Relaxed structures: WTe2

In a sheet of WTe2, a fraction x of the Te atoms was replaced by Se. Every composition used one cell of 9 atoms with 6 of these sites, and the atoms and the in-plane lattice relaxed.

A sheet of W3Te5Se, relaxed in PBEsol:
9
Lattice="-5.1853 2.9937 0 0 -5.9875 0 0 0 16.5709" pbc="T T F"
Te -3.457 -1.996 6.447
Te 0 -1.996 6.447
Se -1.728 0.998 6.64
W -0.049 -4.02 8.258
W -1.728 -0.941 8.258
W -3.408 1.967 8.258
Te -3.457 -1.996 10.058
Te 0 -1.996 10.058
Te -1.728 0.998 10.147

A sheet of W3Te2Se4, relaxed in PBEsol:
9
Lattice="-5.007 2.8908 0 0 -5.7816 0 0 0 16.4172" pbc="T T F"
Te 0 -1.927 6.317
Se -1.669 0.964 6.546
Se -3.338 -1.927 6.595
W -0.023 -3.868 8.209
W -1.669 -0.937 8.209
W -3.315 1.914 8.209
Se 0 -1.927 9.822
Se -1.669 0.964 9.871
Te -3.338 -1.927 10.101

A sheet of W3TeSe5, relaxed in PBEsol:
9
Lattice="-4.9566 2.8617 0 0 -5.7234 0 0 0 16.366" pbc="T T F"
Se -3.304 -1.908 6.484
Se 0 -1.908 6.529
Se -1.652 0.954 6.484
W -3.284 -3.804 8.156
W 0 -3.839 8.156
W -1.673 -0.942 8.156
Se -3.304 -1.908 9.817
Se -1.652 0.954 9.817
Te 0 -1.908 10.049
